Rb3AgBr4 (Pm-3m)

This crystal was modelled from RbBr (Fm-3m) by replacing 25% of the Rb by Ag in an ordered pattern.

How was it computed?
We optimised the atoms and lattice with plane-wave PBEsol in Quantum ESPRESSO, keeping the symmetry. We then ran the hybrid HSE06@PBE (GPAW) and r2SCAN (GPAW) on the result. For comparison we relaxed it with the machine-learned potential PET-OMAD-S.

Computing times, on virtual CPUs of a shared server
Method | k-points | One run
PBEsol (Quantum ESPRESSO) | 4×4×4 | not given
r2SCAN (GPAW) | 4×4×4 | 2.2 min on 2 CPUs
HSE06@PBE (GPAW) | 2×2×2 | 43 s on 2 CPUs
PET-OMAD-S | n/a | under 1 s on 1 CPU
One run is the wall time to compute the 8-atom cell from scratch, at fixed geometry with those k-points, plus any analysis of its bands, orbitals and charges, which differs between methods.

A machine-learned potential finds that this structure, once disturbed, distorts and gains at least 99 meV per atom. The formation energy's elemental references include the Br2 molecule.

Where are the atoms?
The crystal is cubic, Pm-3m (No. 221), with a = 6.561 Å. Its sites are Br 1b (1/2, 1/2, 1/2), 3d (0, 0, 1/2); Ag 1a (0, 0, 0); Rb 3c (0, 1/2, 1/2). Rb has 6 Br at 3.28 Å; Ag has 6 Br at 3.28 Å.

What is known of its stability?
At 0 K, PBEsol finds it unstable, with imaginary vibration at the zone centre (down to 90i cm⁻¹).

What does the calculation predict?
Property | Method and value
Band gap (eV) | PBEsol gives 1.41, HSE06@PBE gives 2.76, r2SCAN gives 2.08
Formation energy (eV/atom) | PBEsol gives −1.377, PET-OMAD-S gives −1.356
Volume per atom (Å³) | PBEsol gives 35.30, PET-OMAD-S gives 35.35
Bulk modulus (GPa) | PBEsol gives 18, PET-OMAD-S gives 22
Harmonic-mean electron mass (m_e) | r2SCAN gives 0.349
Shear modulus (GPa) | PBEsol gives 8, PET-OMAD-S gives 8
Debye temperature from elasticity (K) | PBEsol gives 141, PET-OMAD-S gives 146

In PBEsol the gap is indirect; the valence edge is mainly Br p and Ag d; the conduction edge is mainly Ag s. PBE in the program VASP disagrees on the volume per atom, giving 38.54 Å³.